Relaxed structures: In2GaAl3N6

A uniaxial stress strained In2GaAl3N6 along [0001]. Positive strain is tensile. The atoms and the rest of the lattice relaxed, so that the only stress is the imposed one.

In2GaAl3N6 (P31m), relaxed in PBE (VASP):
{"group": "P31m", "cell": {"a": 5.69, "c": 5.359}, "sites": [["Al", "3c", 0, 0.3271, 0.0031], ["Ga", "1a", 0, 0, 0.5003], ["In", "2b", "1/3", "2/3", 0.5027], ["N", "1a", 0, 0, 0.8767], ["N", "2b", "1/3", "2/3", 0.9118], ["N", "3c", 0, 0.3092, 0.3549]]}

In2GaAl3N6 (P31m), -2.4% uniaxial strain along [0001], relaxed in PBE (VASP):
{"group": "P31m", "cell": {"a": 5.723, "c": 5.23}, "sites": [["Al", "3c", 0, 0.3268, 0.0007], ["Ga", "1a", 0, 0, 0.4999], ["In", "2b", "1/3", "2/3", 0.4982], ["N", "1a", 0, 0, 0.8792], ["N", "2b", "1/3", "2/3", 0.9141], ["N", "3c", 0, 0.3086, 0.358]]}

In2GaAl3N6 (P31m), -1.2% uniaxial strain along [0001], relaxed in PBE (VASP):
{"group": "P31m", "cell": {"a": 5.706, "c": 5.294}, "sites": [["Al", "3c", 0, 0.327, 0.002], ["Ga", "1a", 0, 0, 0.5002], ["In", "2b", "1/3", "2/3", 0.5005], ["N", "1a", 0, 0, 0.8778], ["N", "2b", "1/3", "2/3", 0.9129], ["N", "3c", 0, 0.3089, 0.3564]]}

In2GaAl3N6 (P31m), +1.2% uniaxial strain along [0001], relaxed in PBE (VASP):
{"group": "P31m", "cell": {"a": 5.675, "c": 5.423}, "sites": [["Al", "3c", 0, 0.3272, 0.0041], ["Ga", "1a", 0, 0, 0.5001], ["In", "2b", "1/3", "2/3", 0.5046], ["N", "1a", 0, 0, 0.8757], ["N", "2b", "1/3", "2/3", 0.9109], ["N", "3c", 0, 0.3096, 0.3536]]}

In2GaAl3N6 (P31m), +2.4% uniaxial strain along [0001], relaxed in PBE (VASP):
{"group": "P31m", "cell": {"a": 5.662, "c": 5.487}, "sites": [["Al", "3c", 0, 0.3273, 0.005], ["Ga", "1a", 0, 0, 0.4997], ["In", "2b", "1/3", "2/3", 0.5063], ["N", "1a", 0, 0, 0.8751], ["N", "2b", "1/3", "2/3", 0.9101], ["N", "3c", 0, 0.31, 0.3524]]}

In2GaAl3N6 (P31m), +2.4% uniaxial strain along [0001], other dimensions held, relaxed in PBE (VASP):
{"group": "P31m", "cell": {"a": 5.69, "c": 5.487}, "sites": [["Al", "3c", 0, 0.3273, 0.0049], ["Ga", "1a", 0, 0, 0.4993], ["In", "2b", "1/3", "2/3", 0.5054], ["N", "1a", 0, 0, 0.8756], ["N", "2b", "1/3", "2/3", 0.9103], ["N", "3c", 0, 0.3099, 0.353]]}
